Relaxed structures: Rh3CuGa4

In Rh3CuGa4, one Rh atom in 12 (12-fold site) was replaced by Mn, Co or Ir. All runs used one cell of 32 atoms, in which the atoms and the lattice relaxed.

Rh3CuGa4 (C2/m), relaxed in r2SCAN:
{"group": "C2/m", "cell": {"a": 5.712, "b": 5.709, "c": 7.259, "beta": 113.16}, "sites": [["Cu", "2b", 0, 0.5, 0], ["Ga", "8j", 0.1234, 0.25, 0.7468], ["Rh", "2a", 0, 0, 0], ["Rh", "4i", 0.2388, 0, 0.4778]]}

Rh3CuGa4 (C2/m), relaxed in PBEsol:
{"group": "C2/m", "cell": {"a": 5.691, "b": 5.688, "c": 7.244, "beta": 113.12}, "sites": [["Cu", "2b", 0, 0.5, 0], ["Ga", "8j", 0.1236, 0.2501, 0.7472], ["Rh", "2a", 0, 0, 0], ["Rh", "4i", 0.2386, 0, 0.4774]]}

Rh3CuGa4 (C2/m), relaxed in HSE06:
{"group": "C2/m", "cell": {"a": 5.709, "b": 5.705, "c": 7.278, "beta": 113.07}, "sites": [["Cu", "2b", 0, 0.5, 0], ["Ga", "8j", 0.1222, 0.25, 0.7444], ["Rh", "2a", 0, 0, 0], ["Rh", "4i", 0.2405, 0, 0.4812]]}

Mn substituting for Rh (12-fold site) in Rh3CuGa4 (C2/m), 1 in 12, spin-polarized, relaxed in r2SCAN:
32
Lattice="2.0312 2.0312 -6.6196 -0.0008 -8.1202 0.0011 -8.1202 -0.0008 0.0011" pbc="T T T"
Rh -6.038 -6.038 -6.61
Cu -0.003 -4.053 -6.457
Cu -4.053 -0.003 -6.457
Ga 0.001 -6.15 -4.981
Ga -2.073 -4.035 -4.958
Ga -4.035 -2.073 -4.958
Ga -0.025 -1.961 -5
Ga -6.15 0.001 -4.981
Ga -1.961 -0.025 -5
Ga -4.062 -6.055 -4.925
Ga -6.055 -4.062 -4.925
Rh -6.1 -6.1 -3.472
Rh -2.018 -6.094 -3.504
Rh -6.094 -2.018 -3.504
Rh -0.078 -3.973 -3.236
Mn -2.022 -2.022 -3.177
Rh -3.973 -0.078 -3.236
Rh -3.985 -3.985 -3.121
Rh -0.08 -0.08 -3.111
Ga -4.062 -6.109 -1.738
Ga 0.003 -6.077 -1.736
Ga -6.109 -4.062 -1.738
Ga -6.077 0.003 -1.736
Ga -2.009 -4.201 -1.583
Ga -4.201 -2.009 -1.583
Ga 0.14 -2.045 -1.569
Ga -2.045 0.14 -1.569
Cu -2.041 -2.041 -0.246
Cu -6.088 -6.088 -0.109
Rh -4.114 -8.074 -0.005
Rh -8.074 -4.114 -0.005
Rh -4.108 -4.108 -0.025

Mn substituting for Rh (12-fold site) in Rh3CuGa4 (C2/m), 1 in 12, spin-polarized, relaxed in PBEsol:
32
Lattice="2.004 2.004 -6.6772 -0.0012 -8.0142 0.0002 -8.0142 -0.0012 0.0002" pbc="T T T"
Rh -2.022 -5.993 -6.629
Rh -5.993 -2.022 -6.629
Ga -4.012 -6.009 -4.982
Ga 0.003 -6.026 -4.998
Ga -6.009 -4.012 -4.982
Ga -2.008 -3.97 -4.969
Ga -3.97 -2.008 -4.969
Ga -0.037 -1.988 -4.983
Ga -6.026 0.003 -4.998
Ga -1.988 -0.037 -4.983
Rh -6.014 -6.014 -3.469
Rh -2.002 -6.011 -3.485
Rh -6.011 -2.002 -3.485
Mn -2.002 -2.002 -3.37
Rh -3.987 -3.987 -3.211
Rh -0.023 -3.984 -3.241
Rh -3.984 -0.023 -3.241
Rh -0.023 -0.023 -3.197
Ga -4.004 -6.02 -1.709
Ga -0.004 -6 -1.71
Ga -6.02 -4.004 -1.709
Ga -1.996 -3.997 -1.672
Ga -3.997 -1.996 -1.672
Ga -0.009 -2.014 -1.671
Ga -6 -0.004 -1.71
Ga -2.014 -0.009 -1.671
Cu -2.006 -2.006 -0.06
Rh -7.996 -7.996 -0.005
Cu -6.01 -6.01 -0.028
Cu -2.006 -6.009 -0.017
Rh -4.027 -4.027 -0.003
Cu -6.009 -2.006 -0.017

Mn substituting for Rh (12-fold site) in Rh3CuGa4 (C2/m), 1 in 12, spin-polarized, relaxed in HSE06:
32
Lattice="2.0401 2.0401 -6.6101 -0.0085 -8.1478 0.0013 -8.1478 -0.0085 0.0013" pbc="T T T"
Cu -0.005 -4.067 -6.442
Cu -4.067 -0.005 -6.442
Ga -0.006 -6.165 -4.959
Ga -2.078 -4.073 -4.952
Ga -4.073 -2.078 -4.952
Ga -0.011 -1.971 -4.994
Ga -6.165 -0.006 -4.959
Ga -1.971 -0.011 -4.994
Ga -4.076 -6.085 -4.907
Ga -6.085 -4.076 -4.907
Rh -6.126 -6.126 -3.485
Rh -2.031 -6.117 -3.482
Rh -6.117 -2.031 -3.482
Rh -0.08 -3.988 -3.213
Mn -2.031 -2.031 -3.189
Rh -3.988 -0.08 -3.213
Rh -4.005 -4.005 -3.127
Rh -0.08 -0.08 -3.118
Ga -4.095 -6.127 -1.75
Ga 0.01 -6.102 -1.751
Ga -6.127 -4.095 -1.75
Ga -6.102 0.01 -1.751
Ga -2.031 -4.226 -1.58
Ga -4.226 -2.031 -1.58
Ga 0.146 -2.042 -1.564
Ga -2.042 0.146 -1.564
Cu -2.053 -2.053 -0.226
Cu -6.115 -6.115 -0.083
Rh -8.091 -8.091 0.002
Rh -4.135 -8.103 -0.034
Rh -8.103 -4.135 -0.034
Rh -4.139 -4.139 -0.019

Co substituting for Rh (12-fold site) in Rh3CuGa4 (C2/m), 1 in 12, relaxed in r2SCAN:
32
Lattice="2.0115 2.0115 -6.6722 -0.0036 -8.0381 0.0014 -8.0381 -0.0036 0.0014" pbc="T T T"
Rh -2.015 -6.023 -6.657
Rh -6.023 -2.015 -6.657
Cu -0.006 -0.006 -6.624
Ga -4.014 -6.03 -4.989
Ga -0.008 -6.015 -4.988
Ga -6.03 -4.014 -4.989
Ga -6.015 -0.008 -4.988
Ga -2.011 -3.977 -4.946
Ga -3.977 -2.011 -4.946
Ga -0.043 -2.02 -4.946
Ga -2.02 -0.043 -4.946
Rh -6.029 -6.029 -3.486
Rh -2.012 -6.028 -3.474
Rh -6.028 -2.012 -3.474
Co -2.01 -2.01 -3.455
Rh -3.998 -3.998 -3.201
Rh -0.024 -3.997 -3.2
Rh -3.997 -0.024 -3.2
Rh -0.022 -0.022 -3.223
Ga -4.016 -6.034 -1.699
Ga -0.007 -6.031 -1.704
Ga -6.034 -4.016 -1.699
Ga -2.008 -3.977 -1.691
Ga -3.977 -2.008 -1.691
Ga -0.042 -2.006 -1.696
Ga -6.031 -0.007 -1.704
Ga -2.006 -0.042 -1.696
Rh -8.037 -8.037 -0.004
Cu -6.025 -6.025 -0.004
Cu -2.018 -6.022 -0.025
Rh -4.026 -4.026 -0.011
Cu -6.022 -2.018 -0.025

Co substituting for Rh (12-fold site) in Rh3CuGa4 (C2/m), 1 in 12, relaxed in PBEsol:
32
Lattice="2.0054 2.0054 -6.6498 -0.0015 -8.0164 0.0012 -8.0164 -0.0015 0.0012" pbc="T T T"
Rh -2.008 -6.006 -6.635
Rh -6.006 -2.008 -6.635
Cu -0.006 -0.006 -6.599
Ga -4.002 -6.012 -4.975
Ga -0.006 -5.998 -4.974
Ga -6.012 -4.002 -4.975
Ga -5.998 -0.006 -4.974
Ga -2.005 -3.967 -4.932
Ga -3.967 -2.005 -4.932
Ga -0.041 -2.016 -4.933
Ga -2.016 -0.041 -4.933
Rh -6.011 -6.011 -3.481
Rh -2.006 -6.011 -3.467
Rh -6.011 -2.006 -3.467
Co -2.004 -2.004 -3.469
Rh -3.989 -3.989 -3.181
Rh -0.02 -3.989 -3.18
Rh -3.989 -0.02 -3.18
Rh -0.02 -0.02 -3.205
Ga -4.004 -6.017 -1.689
Ga -0.006 -6.015 -1.694
Ga -6.017 -4.004 -1.689
Ga -2.002 -3.966 -1.682
Ga -3.966 -2.002 -1.682
Ga -0.042 -2.001 -1.689
Ga -6.015 -0.006 -1.694
Ga -2.001 -0.042 -1.689
Rh -8.014 -8.014 -0.007
Cu -6.007 -6.007 -0.004
Cu -2.011 -6.006 -0.024
Rh -4.014 -4.014 -0.013
Cu -6.006 -2.011 -0.024

Co substituting for Rh (12-fold site) in Rh3CuGa4 (C2/m), 1 in 12, relaxed in HSE06:
32
Lattice="2.0087 2.0087 -6.7061 -0.0019 -8.0266 0.0019 -8.0266 -0.0019 0.0019" pbc="T T T"
Cu -0.006 -0.006 -6.671
Ga -4.005 -6.019 -4.995
Ga -0.009 -6.012 -4.998
Ga -6.019 -4.005 -4.995
Ga -2.008 -3.966 -4.955
Ga -3.966 -2.008 -4.955
Ga -0.047 -2.012 -4.957
Ga -6.012 -0.009 -4.998
Ga -2.012 -0.047 -4.957
Rh -6.02 -6.02 -3.476
Rh -2.007 -6.019 -3.467
Rh -6.019 -2.007 -3.467
Co -2.007 -2.007 -3.403
Rh -0.024 -0.024 -3.26
Rh -3.99 -3.99 -3.244
Rh -0.024 -3.989 -3.248
Rh -3.989 -0.024 -3.248
Ga -4.011 -6.025 -1.726
Ga -0.004 -6.021 -1.729
Ga -6.025 -4.011 -1.726
Ga -2.003 -3.982 -1.716
Ga -3.982 -2.003 -1.716
Ga -0.031 -2.004 -1.72
Ga -6.021 -0.004 -1.729
Ga -2.004 -0.031 -1.72
Rh -8.022 -8.022 -0.005
Rh -4.021 -8.021 0.003
Cu -6.014 -6.014 0.001
Cu -2.015 -6.013 -0.008
Rh -8.021 -4.021 0.003
Rh -4.02 -4.02 -0.022
Cu -6.013 -2.015 -0.008

Ir substituting for Rh (12-fold site) in Rh3CuGa4 (C2/m), 1 in 12, relaxed in r2SCAN:
32
Lattice="2.0204 2.0204 -6.6868 -0.0028 -8.0756 0.001 -8.0756 -0.0028 0.001" pbc="T T T"
Cu -4.042 -4.042 -6.678
Rh 2.018 -2.017 -6.683
Cu 0.004 0.004 -6.661
Rh -2.017 2.018 -6.683
Ga -4.042 -6.06 -4.988
Ga 0.001 -6.051 -4.987
Ga -6.06 -4.042 -4.988
Ga -2.018 -4.048 -5.003
Ga -4.048 -2.018 -5.003
Ga 0.01 -2.024 -5.001
Ga -6.051 0.001 -4.987
Ga -2.024 0.01 -5.001
Rh -6.058 -6.058 -3.481
Rh -2.02 -6.056 -3.483
Rh -6.056 -2.02 -3.483
Ir -2.019 -2.019 -3.503
Rh -4.043 -4.043 -3.198
Rh 0.002 -4.042 -3.188
Rh -4.042 0.002 -3.188
Rh 0.004 0.004 -3.201
Ga -4.04 -6.058 -1.691
Ga -0.001 -6.058 -1.691
Ga -6.058 -4.04 -1.691
Ga -2.02 -4.034 -1.691
Ga -4.034 -2.02 -1.691
Ga -0.004 -2.017 -1.691
Ga -6.058 -0.001 -1.691
Ga -2.017 -0.004 -1.691
Cu -2.017 -6.061 -0.004
Rh -4.038 -4.038 -0.028
Cu -6.061 -2.017 -0.004
Rh -0.001 -0.001 -0.007

Ir substituting for Rh (12-fold site) in Rh3CuGa4 (C2/m), 1 in 12, relaxed in PBEsol:
32
Lattice="2.0126 2.0126 -6.6764 -0.0026 -8.0451 0.0008 -8.0451 -0.0026 0.0008" pbc="T T T"
Rh -2.013 -6.033 -6.673
Cu -4.026 -4.026 -6.671
Rh -6.033 -2.013 -6.673
Cu 0.004 0.004 -6.662
Ga -4.026 -6.036 -4.983
Ga 0.001 -6.031 -4.983
Ga -6.036 -4.026 -4.983
Ga -2.011 -4.032 -4.999
Ga -4.032 -2.011 -4.999
Ga 0.01 -2.014 -4.998
Ga -6.031 0.001 -4.983
Ga -2.014 0.01 -4.998
Rh -6.035 -6.035 -3.48
Rh -2.012 -6.034 -3.483
Rh -6.034 -2.012 -3.483
Ir -2.011 -2.011 -3.497
Rh -4.027 -4.027 -3.188
Rh 0.002 -4.025 -3.182
Rh -4.025 0.002 -3.182
Rh 0.003 0.003 -3.189
Ga -4.024 -6.036 -1.686
Ga -0.001 -6.035 -1.686
Ga -6.036 -4.024 -1.686
Ga -2.012 -4.023 -1.685
Ga -4.023 -2.012 -1.685
Ga 0 -2.011 -1.684
Ga -6.035 -0.001 -1.686
Ga -2.011 0 -1.684
Cu -2.01 -6.038 0
Rh -4.023 -4.023 -0.024
Cu -6.038 -2.01 0
Rh 0 0 -0.004

Ir substituting for Rh (12-fold site) in Rh3CuGa4 (C2/m), 1 in 12, relaxed in HSE06:
32
Lattice="2.0206 2.0206 -6.7033 -0.0034 -8.074 0.0016 -8.074 -0.0034 0.0016" pbc="T T T"
Rh -2.021 -6.055 -6.69
Cu -4.042 -4.042 -6.695
Rh -6.055 -2.021 -6.69
Cu 0.005 0.005 -6.686
Ga -4.041 -6.059 -4.983
Ga 0.001 -6.051 -4.982
Ga -6.059 -4.041 -4.983
Ga -2.017 -4.048 -4.998
Ga -4.048 -2.017 -4.998
Ga 0.012 -2.022 -4.997
Ga -6.051 0.001 -4.982
Ga -2.022 0.012 -4.997
Rh -6.057 -6.057 -3.469
Rh -2.02 -6.055 -3.466
Rh -6.055 -2.02 -3.466
Ir -2.019 -2.019 -3.493
Rh -4.043 -4.043 -3.229
Rh 0.003 -4.041 -3.218
Rh -4.041 0.003 -3.218
Rh 0.004 0.004 -3.23
Ga -4.04 -6.057 -1.71
Ga -0.001 -6.056 -1.711
Ga -6.057 -4.04 -1.71
Ga -2.019 -4.033 -1.711
Ga -4.033 -2.019 -1.711
Ga -0.005 -2.017 -1.71
Ga -6.056 -0.001 -1.711
Ga -2.017 -0.005 -1.71
Cu -2.017 -6.061 -0.007
Rh -4.038 -4.038 -0.026
Cu -6.061 -2.017 -0.007
Rh 0 0 -0.006
